Relaxed structures: Ga3AlO6

Biaxial strain was applied to Ga3AlO6 in the (100) plane. Positive strain is tensile. Indices refer to the conventional cell of the ordered crystal (Cm). The atoms and the rest of the lattice relaxed, so that the only stress is the imposed one.

Ga3AlO6 (Cm), -0.8% biaxial strain in the (100) plane, relaxed in PBE (VASP):
10
Lattice="0 -3.0318 -0.0001 5.7804 0 0.0064 -1.4243 1.5157 6.0733" pbc="T T T"
O 4.295 -1.516 0.119
Al 4.328 0 1.078
Ga 1.36 -1.516 1.921
O 0.111 0 1.937
O 2.811 0 2.085
O 1.588 -1.516 3.957
O 4.197 -1.516 4.097
Ga 2.984 0 4.168
Ga 0.017 -1.516 4.998
O 0.09 0 6.038

Ga3AlO6 (Cm), -1.6% biaxial strain in the (100) plane, relaxed in PBE (VASP):
10
Lattice="0 -3.0073 -0.0001 5.7338 0 0.0137 -1.4051 1.5035 6.1299" pbc="T T T"
O 4.261 -1.504 0.112
Al 4.291 0 1.083
Ga 1.351 -1.504 1.944
O 0.103 0 1.956
O 2.792 0 2.109
O 1.577 -1.504 3.995
O 4.179 -1.504 4.138
Ga 2.965 0 4.209
Ga 0.027 -1.503 5.06
O 0.096 0 6.11

Ga3AlO6 (Cm), -2.4% biaxial strain in the (100) plane, relaxed in PBE (VASP):
{"group": "Cm", "cell": {"a": 12.679, "b": 2.983, "c": 5.687, "beta": 102.4}, "sites": [["Al", "2a", 0.4135, 0.5, 0.2098], ["Ga", "2a", 0.0865, 0, 0.7921], ["Ga", "2a", 0.1577, 0.5, 0.3149], ["Ga", "2a", 0.3416, 0, 0.6868], ["O", "2a", 0.0008, 0.5, 0.7386], ["O", "2a", 0.1638, 0, 0.1042], ["O", "2a", 0.1749, 0, 0.5661], ["O", "2a", 0.3286, 0.5, 0.4289], ["O", "2a", 0.3405, 0.5, 0.9056], ["O", "2a", 0.4928, 0, 0.2531]]}

Ga3AlO6 (Cm), -2.4% biaxial strain in the (100) plane, other dimensions held, relaxed in PBE (VASP):
{"group": "Cm", "cell": {"a": 12.362, "b": 2.983, "c": 5.687, "beta": 103.17}, "sites": [["Al", "2a", 0.4117, 0.5, 0.209], ["Ga", "2a", 0.0884, 0, 0.7932], ["Ga", "2a", 0.158, 0.5, 0.3133], ["Ga", "2a", 0.3409, 0, 0.6881], ["O", "2a", 0.0014, 0.5, 0.7404], ["O", "2a", 0.1671, 0, 0.1056], ["O", "2a", 0.1738, 0, 0.5629], ["O", "2a", 0.3291, 0.5, 0.4313], ["O", "2a", 0.3373, 0.5, 0.9044], ["O", "2a", 0.4923, 0, 0.2518]]}
